Tetragonal Ti4PdZn3 from first principles

Ti4PdZn3 was derived from Ti4AuIn3 (P4/mmm) by replacing In by Zn, then replacing Au by Pd.

The geometry is from r2SCAN (our DFT code, 500 eV cutoff) under symmetry constraints. Values from the hybrid HSE06 (our DFT code), PBEsol (our DFT code) and the machine-learned potential PET-OMat-S follow a separate relaxation.

Computing times, on virtual CPUs of a shared AMD EPYC server
Method | k-points | One run
r2SCAN (our DFT code) | 13×13×3 | 52 s on 1 CPU
PBEsol (our DFT code) | 13×13×3 | 35 s on 1 CPU
TASK (VASP) | 13×13×3 | not given
r2SCAN (our DFT code, second run) | 13×13×3 | 32 s on 1 CPU
HSE06 (our DFT code) | 11×11×3 | 36 s on 6 CPUs
PET-OMat-S | n/a | under 1 s on 1 CPU
One run is the wall time to compute the 8-atom cell from scratch, at fixed geometry with those k-points, plus any analysis of its bands, orbitals and charges, which differs between methods.

r2SCAN: This metal's shear constants change too much with the k-mesh or smearing to give. HSE06 tends to make a metal's bands too wide and its moments too large, so a GGA is often nearer to measurement. The density of states is a broadened average over interpolated bands, and can be 20% or more from the value at the Fermi level itself. A review of the runs doubts the density of states, bulk modulus, volume per atom and formation energy from r2SCAN (our DFT code), r2SCAN (our DFT code, second run), TASK (VASP) and HSE06 (our DFT code), as a missing or small moment may come from starting with too little spin, or none.

The crystal is tetragonal (P4/mmm). Its primitive cell in extended XYZ format, in Å:
8
Lattice="2.8312 0 0 0 2.8312 0 0 0 15.2046" pbc="T T T"
Ti 0 0 1.926
Ti 0 0 13.278
Ti 0 0 5.713
Ti 0 0 9.492
Zn 1.416 1.416 7.602
Zn 1.416 1.416 3.814
Zn 1.416 1.416 11.391
Pd 1.416 1.416 0

Formation energy (eV/atom): r2SCAN gives −0.282, HSE06 gives −0.231, PBEsol gives −0.286, PET-OMat-S gives −0.279
Volume per atom (Å³): r2SCAN gives 15.23, HSE06 gives 15.40, PBEsol gives 14.88, PET-OMat-S gives 15.60
Bulk modulus (GPa): r2SCAN gives 130, PBEsol gives 133, PET-OMat-S gives 111
Density of states at E_F (states/eV per atom): r2SCAN gives 1.18, HSE06 gives 0.85, PBEsol gives 1.20
Shear modulus (GPa): PBEsol gives 50, PET-OMat-S gives 43
Debye temperature from elasticity (K): PBEsol gives 367, PET-OMat-S gives 344
Highest phonon at Γ (cm⁻¹): HSE06 gives 242, PBEsol gives 255, PET-OMat-S gives 243

It has no band gap in r2SCAN, and the states at the Fermi level are mainly Ti d. It has none in HSE06 either.

At 0 K, PBEsol finds no imaginary vibration at the zone centre.